Relaxed structures: CuNiO2

In CuNiO2, one Ni atom in 8 was replaced by Mn or Co. All runs used one cell of 32 atoms, in which the atoms and the lattice relaxed.

CuNiO2 (P63/mmc), spin-polarized, relaxed in r2SCAN (VASP):
{"group": "P6_3/mmc", "cell": {"a": 2.915, "c": 11.245}, "sites": [["Cu", "2d", "1/3", "2/3", 0.75], ["Ni", "2a", 0, 0, 0], ["O", "4f", "1/3", "2/3", 0.5888]]}

CuNiO2 (P63/mmc), spin-polarized, relaxed in PBEsol (VASP):
{"group": "P6_3/mmc", "cell": {"a": 2.895, "c": 11.19}, "sites": [["Cu", "2c", "1/3", "2/3", 0.25], ["Ni", "2a", 0, 0, 0], ["O", "4f", "1/3", "2/3", 0.0877]]}

Mn substituting for Ni in CuNiO2 (P63/mmc), 1 in 8, spin-polarized, relaxed in r2SCAN (VASP):
{"group": "P-3m1", "cell": {"a": 5.844, "c": 11.286}, "sites": [["Cu", "2d", "1/3", "2/3", 0.7517], ["Cu", "6i", 0.1622, 0.3243, 0.2523], ["Mn", "1a", 0, 0, 0], ["Ni", "1b", 0, 0, 0.5], ["Ni", "3e", 0, 0.5, 0], ["Ni", "3f", 0, 0.5, 0.5], ["O", "2d", "1/3", "2/3", 0.591], ["O", "2d", "1/3", "2/3", 0.9132], ["O", "6i", 0.1594, 0.3189, 0.0911], ["O", "6i", 0.1686, 0.3371, 0.4125]]}

Mn substituting for Ni in CuNiO2 (P63/mmc), 1 in 8, spin-polarized, relaxed in PBEsol (VASP):
{"group": "P-3m1", "cell": {"a": 5.797, "c": 11.24}, "sites": [["Cu", "2d", "1/3", "2/3", 0.752], ["Cu", "6i", 0.1635, 0.3269, 0.2526], ["Mn", "1a", 0, 0, 0], ["Ni", "1b", 0, 0, 0.5], ["Ni", "3e", 0, 0.5, 0], ["Ni", "3f", 0, 0.5, 0.5], ["O", "2d", "1/3", "2/3", 0.59], ["O", "2d", "1/3", "2/3", 0.9147], ["O", "6i", 0.1607, 0.3213, 0.091], ["O", "6i", 0.1682, 0.3364, 0.4136]]}

Co substituting for Ni in CuNiO2 (P63/mmc), 1 in 8, spin-polarized, relaxed in r2SCAN (VASP):
{"group": "P-3m1", "cell": {"a": 5.811, "c": 11.251}, "sites": [["Co", "1a", 0, 0, 0], ["Cu", "2d", "1/3", "2/3", 0.751], ["Cu", "6i", 0.1606, 0.3212, 0.25], ["Ni", "1b", 0, 0, 0.5], ["Ni", "3e", 0, 0.5, 0], ["Ni", "3f", 0, 0.5, 0.5], ["O", "2d", "1/3", "2/3", 0.5897], ["O", "2d", "1/3", "2/3", 0.9127], ["O", "6i", 0.1613, 0.3225, 0.0886], ["O", "6i", 0.1675, 0.335, 0.4111]]}

Co substituting for Ni in CuNiO2 (P63/mmc), 1 in 8, spin-polarized, relaxed in PBEsol (VASP):
{"group": "P-3m1", "cell": {"a": 5.768, "c": 11.201}, "sites": [["Co", "1a", 0, 0, 0], ["Cu", "2d", "1/3", "2/3", 0.7512], ["Cu", "6i", 0.1621, 0.3243, 0.25], ["Ni", "1b", 0, 0, 0.5], ["Ni", "3e", 0, 0.5, 0], ["Ni", "3f", 0, 0.5, 0.5], ["O", "2d", "1/3", "2/3", 0.5889], ["O", "2d", "1/3", "2/3", 0.9139], ["O", "6i", 0.1618, 0.3236, 0.0876], ["O", "6i", 0.1677, 0.3354, 0.4121]]}
